Relaxed structures: Hf2TiC2O

Films of Hf2TiC2O with (110) faces were cut to different thicknesses. Each has the bulk's composition, and bare surfaces. Indices refer to the conventional cell of the ordered crystal (I4/mmm). The in-plane lattice was held at the bulk's, and all atoms relaxed.

Hf2TiC2O (I4/mmm), relaxed in PBEsol (VASP):
{"group": "I4/mmm", "cell": {"a": 3.202, "c": 13.305}, "sites": [["C", "4e", 0, 0, 0.1602], ["Hf", "4e", 0, 0, 0.3341], ["O", "2b", 0, 0, 0.5], ["Ti", "2a", 0, 0, 0]]}

The (110) surface of Hf2TiC2O (I4/mmm), 4.5 Å film, relaxed in PBEsol (VASP):
12
Lattice="4.5289 0 0 -2.2645 6.6523 0 0 0 15.2697" pbc="T T F"
O 0 0 6.502
C 2.264 2.149 6.481
C 0 4.503 6.481
Hf 0 2.21 6.565
Hf 2.264 4.442 6.565
Ti 2.264 0 6.706
Ti 0 0 8.564
Hf 2.264 2.21 8.705
Hf 0 4.442 8.705
O 2.264 0 8.768
C 0 2.149 8.789
C 2.264 4.503 8.789

The (110) surface of Hf2TiC2O (I4/mmm), 6.8 Å film, relaxed in PBEsol (VASP):
18
Lattice="4.5289 0 0 -2.2645 6.6523 0 0 0 17.5394" pbc="T T F"
C 2.264 2.131 6.441
C 0 4.521 6.441
O 0 0 6.59
Hf 0 2.206 6.586
Hf 2.264 4.446 6.586
Ti 2.264 0 6.759
Ti 0 0 8.77
O 2.264 0 8.77
C 0 2.144 8.77
Hf 2.264 2.239 8.77
Hf 0 4.413 8.77
C 2.264 4.509 8.77
Ti 2.264 0 10.78
O 0 0 10.949
Hf 0 2.206 10.954
Hf 2.264 4.446 10.954
C 2.264 2.131 11.099
C 0 4.521 11.099

The (110) surface of Hf2TiC2O (I4/mmm), 9.1 Å film, relaxed in PBEsol (VASP):
24
Lattice="4.5289 0 0 -2.2645 6.6523 0 0 0 19.8091" pbc="T T F"
C 2.264 2.126 6.443
C 0 4.526 6.443
O 0 0 6.642
Hf 0 2.199 6.579
Hf 2.264 4.453 6.579
Ti 2.264 0 6.757
C 0 2.141 8.736
C 2.264 4.511 8.736
Ti 0 0 8.785
O 2.264 0 8.789
Hf 2.264 2.229 8.803
Hf 0 4.423 8.803
O 0 0 11.021
Ti 2.264 0 11.024
Hf 0 2.229 11.006
Hf 2.264 4.423 11.006
C 2.264 2.141 11.073
C 0 4.511 11.073
Ti 0 0 13.052
O 2.264 0 13.167
Hf 2.264 2.199 13.23
Hf 0 4.453 13.23
C 0 2.126 13.367
C 2.264 4.526 13.367
